Relaxed structures: WPt

One point defect at a time was put into WPt: W vacancy (next to 8 Pt and 4 W); Pt-on-W antisite (next to 8 Pt and 4 W). The perfect cell has 36 atoms. Its lattice was held, and the atoms relaxed.

A neutral W vacancy (next to 8 Pt and 4 W) in WPt (Amm2), 36-atom cell, relaxed in r2SCAN:
{"group": "Imm2", "cell": {"a": 8.471, "b": 8.975, "c": 14.535}, "sites": [["Pt", "4c", 0.1672, 0.5, 0.8391], ["Pt", "4c", 0.1682, 0, 0.8374], ["Pt", "4c", 0.1683, 0, 0.5036], ["Pt", "4c", 0.1687, 0, 0.1703], ["Pt", "4c", 0.1697, 0.5, 0.1712], ["Pt", "4c", 0.1709, 0.5, 0.5027], ["Pt", "4d", 0, 0.2499, 0.1187], ["Pt", "4d", 0, 0.2509, 0.4526], ["Pt", "4d", 0, 0.2516, 0.7857], ["W", "2a", 0, 0, 0.3324], ["W", "2a", 0, 0, 0.6655], ["W", "2a", 0, 0, 0.9984], ["W", "2b", 0, 0.5, 0.3323], ["W", "2b", 0, 0.5, 0.6649], ["W", "8e", 0.1624, 0.2546, 0.9518], ["W", "8e", 0.1678, 0.2497, 0.2841], ["W", "8e", 0.1689, 0.249, 0.617]]}

A neutral W vacancy (next to 8 Pt and 4 W) in WPt (Amm2), 36-atom cell, relaxed in PBEsol:
{"group": "Imm2", "cell": {"a": 8.425, "b": 8.94, "c": 14.48}, "sites": [["Pt", "4c", 0.1672, 0, 0.8389], ["Pt", "4c", 0.1682, 0.5, 0.5038], ["Pt", "4c", 0.1683, 0.5, 0.8376], ["Pt", "4c", 0.1685, 0.5, 0.1705], ["Pt", "4c", 0.1695, 0, 0.1713], ["Pt", "4c", 0.1708, 0, 0.5029], ["Pt", "4d", 0, 0.2487, 0.7855], ["Pt", "4d", 0, 0.2492, 0.4523], ["Pt", "4d", 0, 0.2501, 0.1185], ["W", "2a", 0, 0, 0.3331], ["W", "2a", 0, 0, 0.6657], ["W", "2b", 0, 0.5, 0.3332], ["W", "2b", 0, 0.5, 0.6662], ["W", "2b", 0, 0.5, 0.9993], ["W", "8e", 0.163, 0.2454, 0.9514], ["W", "8e", 0.1678, 0.2502, 0.2838], ["W", "8e", 0.1688, 0.2509, 0.6167]]}

A neutral Pt-on-W antisite (next to 8 Pt and 4 W) in WPt (Amm2), 36-atom cell, relaxed in r2SCAN:
{"group": "Imm2", "cell": {"a": 8.471, "b": 8.975, "c": 14.535}, "sites": [["Pt", "2b", 0, 0.5, 0.006], ["Pt", "4c", 0.1624, 0, 0.5045], ["Pt", "4c", 0.1685, 0, 0.1707], ["Pt", "4c", 0.1689, 0, 0.8375], ["Pt", "4c", 0.1696, 0.5, 0.8366], ["Pt", "4c", 0.1701, 0.5, 0.5034], ["Pt", "4c", 0.1704, 0.5, 0.1733], ["Pt", "4d", 0, 0.2485, 0.1179], ["Pt", "4d", 0, 0.2508, 0.7859], ["Pt", "4d", 0, 0.2524, 0.4518], ["W", "2a", 0, 0, 0.333], ["W", "2a", 0, 0, 0.6671], ["W", "2a", 0, 0, 0.9983], ["W", "2b", 0, 0.5, 0.3332], ["W", "2b", 0, 0.5, 0.6656], ["W", "8e", 0.1663, 0.25, 0.6166], ["W", "8e", 0.168, 0.2493, 0.284], ["W", "8e", 0.169, 0.2518, 0.9499]]}

A neutral Pt-on-W antisite (next to 8 Pt and 4 W) in WPt (Amm2), 36-atom cell, relaxed in PBEsol:
{"group": "Imm2", "cell": {"a": 8.425, "b": 8.94, "c": 14.48}, "sites": [["Pt", "2a", 0, 0, 0.0061], ["Pt", "4c", 0.1626, 0.5, 0.5046], ["Pt", "4c", 0.1685, 0.5, 0.1707], ["Pt", "4c", 0.169, 0.5, 0.8377], ["Pt", "4c", 0.1695, 0, 0.8367], ["Pt", "4c", 0.1699, 0, 0.5036], ["Pt", "4c", 0.1702, 0, 0.1734], ["Pt", "4d", 0, 0.248, 0.4515], ["Pt", "4d", 0, 0.2495, 0.7856], ["Pt", "4d", 0, 0.2514, 0.1178], ["W", "2a", 0, 0, 0.3339], ["W", "2a", 0, 0, 0.6663], ["W", "2b", 0, 0.5, 0.3335], ["W", "2b", 0, 0.5, 0.6676], ["W", "2b", 0, 0.5, 0.9992], ["W", "8e", 0.1663, 0.2499, 0.6164], ["W", "8e", 0.1679, 0.2507, 0.2836], ["W", "8e", 0.1685, 0.2482, 0.9497]]}
